Relaxed structures: HfMoN2

Films of HfMoN2 with (100) faces were cut to different thicknesses. Each has the bulk's composition, and bare surfaces. Indices refer to the conventional cell of the ordered crystal (Pnnm). On the hexagonal axes of the simpler crystal in which Mo and Hf aren't told apart, (100) is of the type {10-10}. The in-plane lattice was held at the bulk's, and all atoms relaxed.

The (100) surface of HfMoN2 (Pnnm), 5.0 Å film, relaxed in PBEsol (VASP):
8
Lattice="5.7359 0 0 0 2.9678 0 0 0 17.1387" pbc="T T F"
N 4.349 0 6.703
Hf 2.93 1.484 7.308
Mo 5.631 1.484 7.373
N 1.43 0 8.121
N 4.298 1.484 9.018
Hf 0.062 0 9.831
Mo 2.763 0 9.765
N 1.481 1.484 10.436

The (100) surface of HfMoN2 (Pnnm), 7.5 Å film, relaxed in PBEsol (VASP):
12
Lattice="5.7359 0 0 0 2.9678 0 0 0 19.6526" pbc="T T F"
N 4.383 0 6.73
Hf 2.962 1.484 7.277
Mo 5.687 1.484 7.399
N 1.478 0 8.104
N 4.258 1.484 9.003
Hf 0 0 9.826
Mo 2.868 0 9.826
N 1.477 1.484 10.649
N 4.258 0 11.549
Mo 0.049 1.484 12.254
Hf 2.774 1.484 12.375
N 1.352 0 12.923

The (100) surface of HfMoN2 (Pnnm), 10.1 Å film, relaxed in PBEsol (VASP):
16
Lattice="5.7359 0 0 0 2.9678 0 0 0 22.1666" pbc="T T F"
N 4.354 0 6.725
Hf 2.947 1.484 7.305
Mo 5.658 1.484 7.422
N 1.444 0 8.056
N 4.248 1.484 9.012
Hf 0.011 0 9.815
Mo 2.853 0 9.826
N 1.43 1.484 10.655
N 4.298 0 11.512
Mo 5.721 1.484 12.341
Hf 2.878 1.484 12.352
N 1.38 0 13.155
N 4.312 1.484 14.11
Mo 2.79 0 14.745
Hf 0.079 0 14.861
N 1.486 1.484 15.442
